Relaxed structures: ZnAl2O4

A uniaxial stress strained ZnAl2O4 along [001]. Positive strain is tensile. The atoms and the rest of the lattice relaxed, so that the only stress is the imposed one.

ZnAl2O4 (Fd-3m), relaxed in PBEsol+D3 (GPAW):
{"group": "Fd-3m", "origin": 2, "cell": {"a": 8.086}, "sites": [["Al", "16d", 0, 0, 0.5], ["O", "32e", 0.0136, 0.0136, 0.7364], ["Zn", "8a", 0.125, 0.125, 0.125]]}

ZnAl2O4 (Fd-3m), +0.8% uniaxial strain along [001], relaxed in PBEsol (Quantum ESPRESSO):
{"group": "I4_1/amd", "origin": 2, "cell": {"a": 5.71, "c": 8.163}, "sites": [["Al", "8d", 0, 0, 0.5], ["O", "16h", 0, 0.0271, 0.2648], ["Zn", "4a", 0, 0.25, 0.875]]}

ZnAl2O4 (Fd-3m), +0.8% uniaxial strain along [001], relaxed in PBEsol+D3 (GPAW):
{"group": "I4_1/amd", "origin": 2, "cell": {"a": 5.702, "c": 8.151}, "sites": [["Al", "8d", 0, 0, 0.5], ["O", "16h", 0, 0.0263, 0.2645], ["Zn", "4a", 0, 0.25, 0.875]]}

ZnAl2O4 (Fd-3m), +0.8% uniaxial strain along [001], relaxed in LDA (CP2K):
{"group": "I4_1/amd", "origin": 2, "cell": {"a": 5.65, "c": 8.077}, "sites": [["Al", "8d", 0, 0, 0.5], ["O", "16h", 0, 0.0274, 0.2649], ["Zn", "4a", 0, 0.25, 0.875]]}

ZnAl2O4 (Fd-3m), +1.6% uniaxial strain along [001], relaxed in PBEsol (Quantum ESPRESSO):
{"group": "I4_1/amd", "origin": 2, "cell": {"a": 5.695, "c": 8.228}, "sites": [["Al", "8d", 0, 0, 0.5], ["O", "16h", 0, 0.0263, 0.2656], ["Zn", "4a", 0, 0.25, 0.875]]}

ZnAl2O4 (Fd-3m), +1.6% uniaxial strain along [001], relaxed in PBEsol+D3 (GPAW):
{"group": "I4_1/amd", "origin": 2, "cell": {"a": 5.686, "c": 8.215}, "sites": [["Al", "8d", 0, 0, 0.5], ["O", "16h", 0, 0.0255, 0.2653], ["Zn", "4a", 0, 0.25, 0.875]]}

ZnAl2O4 (Fd-3m), +1.6% uniaxial strain along [001], relaxed in LDA (CP2K):
{"group": "I4_1/amd", "origin": 2, "cell": {"a": 5.635, "c": 8.141}, "sites": [["Al", "8d", 0, 0, 0.5], ["O", "16h", 0, 0.0266, 0.2657], ["Zn", "4a", 0, 0.25, 0.875]]}

ZnAl2O4 (Fd-3m), +2.4% uniaxial strain along [001], relaxed in PBEsol (Quantum ESPRESSO):
{"group": "I4_1/amd", "origin": 2, "cell": {"a": 5.679, "c": 8.293}, "sites": [["Al", "8d", 0, 0, 0.5], ["O", "16h", 0, 0.0255, 0.2664], ["Zn", "4a", 0, 0.25, 0.875]]}

ZnAl2O4 (Fd-3m), +2.4% uniaxial strain along [001], relaxed in PBEsol+D3 (GPAW):
{"group": "I4_1/amd", "origin": 2, "cell": {"a": 5.67, "c": 8.28}, "sites": [["Al", "8d", 0, 0, 0.5], ["O", "16h", 0, 0.0247, 0.2661], ["Zn", "4a", 0, 0.25, 0.875]]}

ZnAl2O4 (Fd-3m), +2.4% uniaxial strain along [001], relaxed in LDA (CP2K):
{"group": "I4_1/amd", "origin": 2, "cell": {"a": 5.62, "c": 8.205}, "sites": [["Al", "8d", 0, 0, 0.5], ["O", "16h", 0, 0.0259, 0.2664], ["Zn", "4a", 0, 0.25, 0.875]]}

ZnAl2O4 (Fd-3m), +2.4% uniaxial strain along [001], other dimensions held, relaxed in PBEsol (Quantum ESPRESSO):
{"group": "I4_1/amd", "origin": 2, "cell": {"a": 5.726, "c": 8.293}, "sites": [["Al", "8d", 0, 0, 0.5], ["O", "16h", 0, 0.0266, 0.2658], ["Zn", "4a", 0, 0.25, 0.875]]}

ZnAl2O4 (Fd-3m), +2.4% uniaxial strain along [001], other dimensions held, relaxed in PBEsol+D3 (GPAW):
{"group": "I4_1/amd", "origin": 2, "cell": {"a": 5.718, "c": 8.28}, "sites": [["Al", "8d", 0, 0, 0.5], ["O", "16h", 0, 0.0258, 0.2656], ["Zn", "4a", 0, 0.25, 0.875]]}

ZnAl2O4 (Fd-3m), +2.4% uniaxial strain along [001], other dimensions held, relaxed in LDA (CP2K):
{"group": "I4_1/amd", "origin": 2, "cell": {"a": 5.666, "c": 8.205}, "sites": [["Al", "8d", 0, 0, 0.5], ["O", "16h", 0, 0.0269, 0.2659], ["Zn", "4a", 0, 0.25, 0.875]]}
